Relaxed structures: GdNi5

A uniaxial stress strained GdNi5 along [11-20]. Positive strain is tensile. The atoms and the rest of the lattice relaxed, so that the only stress is the imposed one.

GdNi5 (P6/mmm), spin-polarized, relaxed in PBEsol:
{"group": "P6/mmm", "cell": {"a": 4.825, "c": 3.901}, "sites": [["Gd", "1a", 0, 0, 0], ["Ni", "2c", "1/3", "2/3", 0], ["Ni", "3g", 0, 0.5, 0.5]]}

GdNi5 (P6/mmm), -3% uniaxial strain along [11-20], spin-polarized, relaxed in PBEsol:
{"group": "Cmmm", "cell": {"a": 4.68, "b": 8.459, "c": 3.926}, "sites": [["Gd", "2a", 0, 0, 0], ["Ni", "2c", 0, 0.5, 0.5], ["Ni", "4f", 0.25, 0.25, 0.5], ["Ni", "4i", 0, 0.3316, 0]]}

GdNi5 (P6/mmm), -1.5% uniaxial strain along [11-20], spin-polarized, relaxed in PBEsol:
{"group": "Cmmm", "cell": {"a": 4.753, "b": 8.407, "c": 3.913}, "sites": [["Gd", "2a", 0, 0, 0], ["Ni", "2c", 0, 0.5, 0.5], ["Ni", "4f", 0.25, 0.25, 0.5], ["Ni", "4i", 0, 0.3325, 0]]}

GdNi5 (P6/mmm), +1.5% uniaxial strain along [11-20], spin-polarized, relaxed in PBEsol:
{"group": "Cmmm", "cell": {"a": 4.897, "b": 8.31, "c": 3.888}, "sites": [["Gd", "2a", 0, 0, 0], ["Ni", "2c", 0, 0.5, 0.5], ["Ni", "4f", 0.25, 0.25, 0.5], ["Ni", "4i", 0, 0.334, 0]]}

GdNi5 (P6/mmm), +3% uniaxial strain along [11-20], spin-polarized, relaxed in PBEsol:
{"group": "Cmmm", "cell": {"a": 4.97, "b": 8.265, "c": 3.876}, "sites": [["Gd", "2a", 0, 0, 0], ["Ni", "2c", 0, 0.5, 0.5], ["Ni", "4f", 0.25, 0.25, 0.5], ["Ni", "4i", 0, 0.3346, 0]]}

GdNi5 (P6/mmm), +3% uniaxial strain along [11-20], other dimensions held, spin-polarized, relaxed in PBEsol:
{"group": "Cmmm", "cell": {"a": 4.97, "b": 8.357, "c": 3.901}, "sites": [["Gd", "2a", 0, 0, 0], ["Ni", "2c", 0, 0.5, 0.5], ["Ni", "4f", 0.25, 0.25, 0.5], ["Ni", "4i", 0, 0.3344, 0]]}
